Crystal record: Pb6HgS6Se (R3m)

Pb6HgS6Se was modelled from Cd6HgS6Se (R3m; itself made from CdS by substitution) by replacing Cd by Pb.

Structure relaxed by HSE06 in our DFT code. Relaxed separately: r2SCAN (our DFT code).

Computing times, on virtual CPUs of a shared AMD EPYC server
Method | k-points | One run
HSE06 (our DFT code) | 4×4×4 | 80 s on 6 CPUs
r2SCAN (our DFT code) | 6×6×6 | 94 s on 2 CPUs
TASK (VASP) | 6×6×6 | not given
r2SCAN+rVV10 (our DFT code) | 6×6×6 | 62 s on 6 CPUs
One run is the wall time to compute the 14-atom cell from scratch, at fixed geometry with those k-points, plus any analysis of its bands, orbitals and charges, which differs between methods. Semilocal runs correct the energies, forces and stresses of HSE06 (our DFT code) for a coarse k-mesh, and a single run's time leaves them out.

The cell's proportions changed by 30% as it relaxed. A machine-learned potential finds that this structure, once disturbed, distorts and gains at least 122 meV per atom. Spin-orbit coupling is left out of the properties listed below, though the crystal holds Hg and Pb. The formation energy's elemental references include the S8 molecule. The HSE06 k-mesh is coarse, which can put its gap about 0.05 eV off.

data_Pb6HgS6Se
_symmetry_space_group_name_H-M 'R3m'
_symmetry_Int_Tables_number 160
_cell_length_a 4.151
_cell_length_b 4.151
_cell_length_c 96.601
_cell_angle_alpha 90
_cell_angle_beta 90
_cell_angle_gamma 120
loop_
_atom_site_label
_atom_site_fract_x
_atom_site_fract_y
_atom_site_fract_z
S1 0 0 0.0398
S2 0 0 0.4613
S3 0 0 0.1768
S4 0 0 0.8924
S5 0 0 0.608
S6 0 0 0.3236
Se1 0 0 0.7438
Pb1 0 0 0.0042
Pb2 0 0 0.426
Pb3 0 0 0.1418
Pb4 0 0 0.8574
Pb5 0 0 0.573
Pb6 0 0 0.2886
Hg1 0 0 0.7133

Band gap (eV): HSE06 gives 1.43, r2SCAN gives 1.06
Formation energy (eV/atom): HSE06 gives −0.369, r2SCAN gives −0.442
Volume per atom (Å³): HSE06 gives 34.31, r2SCAN gives 33.91
Harmonic-mean electron mass (m_e): r2SCAN gives 0.207

In HSE06 the gap is indirect. r2SCAN+rVV10 in our DFT code disagrees on the harmonic-mean electron mass, giving 0.929 m_e. Local-orbital LDA in the program CP2K disagrees on the band gap, giving 0.56 eV. The hybrid DD-r2SCANH+SOC in our DFT code has no result, as it needs a permittivity, and no sound one was reached.

At 0 K, HSE06 finds a vibration that is very soft or unstable.